Triclinic Mg4SiGe3P2As6 from first principles

Mg4SiGe3P2As6 was built from Mg2Si2PAs3 (C2) by replacing 75% of the Si by Ge in an ordered pattern.

HSE06: hybrid DFT (VASP), gave the structure
r2SCAN: meta-GGA DFT (VASP), relaxed for itself
PET-OMAD-S: machine-learned potential, relaxed for itself

Computing times, on virtual CPUs of a shared AMD EPYC server
Method | k-points | One run
HSE06 (VASP) | 3×3×2 | 9.5 min on 16 CPUs
r2SCAN (VASP) | 4×4×3 | 3.6 min on 6 CPUs
MGGAC (VASP) | 4×4×3 | 8.3 min on 2 CPUs
B1WC (VASP) | 2×2×2 | 2.9 min on 12 CPUs
PET-OMAD-S | n/a | under 1 s on 1 CPU
One run is the wall time to compute the 16-atom cell from scratch, at fixed geometry with those k-points, plus any analysis of its bands, orbitals and charges, which differs between methods. Semilocal runs correct the energies, forces and stresses of HSE06 (VASP) for a coarse k-mesh, and a single run's time leaves them out.

The formation energy's elemental references include orthorhombic P. The HSE06 k-mesh is coarse, which can put its gap about 0.05 eV off.

Triclinic, P1 (No. 1), with a = 6.827 Å, b = 6.867 Å, c = 8.333 Å, α = 89.9°, β = 89.5°, γ = 75.0°
Mg (0.751, 0.493, 0.372), (0.249, 0.991, 0.872), (0.250, 0.508, 0.627), (0.752, 0.006, 0.131)
Ge (0.753, 0.495, 0.884), (0.262, 0.491, 0.131), (0.759, 0.994, 0.627)
Si (0.251, 0.993, 0.385)
P (0.615, 0.386, 0.114), (0.115, 0.890, 0.607)
As (0.643, 0.358, 0.643), (0.147, 0.858, 0.149), (0.643, 0.859, 0.868), (0.144, 0.348, 0.368), (0.120, 0.383, 0.891), (0.608, 0.883, 0.392)

Property | HSE06 | r2SCAN | PET-OMAD-S
Band gap (eV) | 1.91 | 1.54 | n/a
Formation energy (eV/atom) | −0.378 | −0.390 | −0.264
Volume per atom (Å³) | 23.59 | 23.62 | 23.59
Bulk modulus (GPa) | n/a | n/a | 59
Harmonic-mean hole mass (m_e) | n/a | 0.25 | n/a

In HSE06 the gap is direct in this ordered cell; the valence edge is mainly As p.

At 0 K, PET-OMAD-S finds no imaginary vibration in a supercell of 64 atoms.